Computed properties of NbCrB3 (Amm2)

NbCrB3 was modelled from Cr2B3 (Cmcm) by making a 1 + 1 superlattice of Cr and Nb (001) planes.

How was it computed?
We optimised the atoms and lattice with plane-wave PBEsol in VASP, keeping the symmetry. We then ran r2SCAN (VASP) on the result. For comparison we relaxed it with the machine-learned potential SevenNet-l3i5.

Computing times, on virtual CPUs of a shared Intel Xeon server
Method | k-points | One run
PBEsol (VASP) | 10×10×10 | not given
r2SCAN (VASP) | 10×10×10 | not given
SevenNet-l3i5 | n/a | under 1 s on 1 CPU
PBEsol+DMFT (w2dynamics) | 12×12×12 | 24 min on 16 CPUs
One run is the wall time to compute the 10-atom cell from scratch, at fixed geometry with those k-points, plus any analysis of its bands, orbitals and charges, which differs between methods. DMFT's k-points and times are for primitive cells, which can have fewer atoms, and one run covers its bands and all the iterations of its loop.

The density of states is a broadened average over interpolated bands, and can be 20% or more from the value at the Fermi level itself. The spins were started parallel, and another order may lie lower.

What does the calculation predict?
Property | Method and value
Formation energy (eV/atom) | PBEsol gives −0.598, SevenNet-l3i5 gives −0.534
Spin moment per atom (μB) | PBEsol gives 0.12, r2SCAN gives 0.32
Volume per atom (Å³) | PBEsol gives 8.90, SevenNet-l3i5 gives 9.09
Bulk modulus (GPa) | SevenNet-l3i5 gives 275
Density of states within 0.4 eV of E_F (states/eV per atom) | PBEsol gives 0.49, r2SCAN gives 0.39

It has no band gap in PBEsol, and the states at the Fermi level are mainly Cr d and Nb d. r2SCAN-L in the program VASP has no result, as it failed a test of convergence. Dynamical mean-field theory (PBEsol+DMFT in w2dynamics; U = 4.5 eV and J = 0.7 eV on Cr d; U = 3 eV and J = 0.48 eV on Nb d) describes the paramagnet at 600 K. Such results depend on U and J. The paramagnet is a metal whose quasiparticles are damped, so its mass enhancement is rough. It has a mass enhancement of 1.7 and unscreened d moments of up to 0.9 μB.

What is known of its stability?
At 0 K, SevenNet-l3i5 finds no imaginary vibration in a supercell of 40 atoms.

Where are the atoms?
The crystal is orthorhombic (Amm2). Its primitive cell in POSCAR format:
NbCrB3
1.0
-0.4976 3.1045 0
0 0 3.0276
9.4803 -0.0726 0
B Nb Cr
6 2 2
Direct
0.3848 0.25 0.7696
0.6191 0.75 0.2382
0.4748 0.25 0.9495
0.5204 0.75 0.0408
0.6689 0.25 0.3378
0.3359 0.75 0.6717
0.0701 0.25 0.1402
0.7949 0.25 0.5898
0.9293 0.75 0.8585
0.2019 0.75 0.4039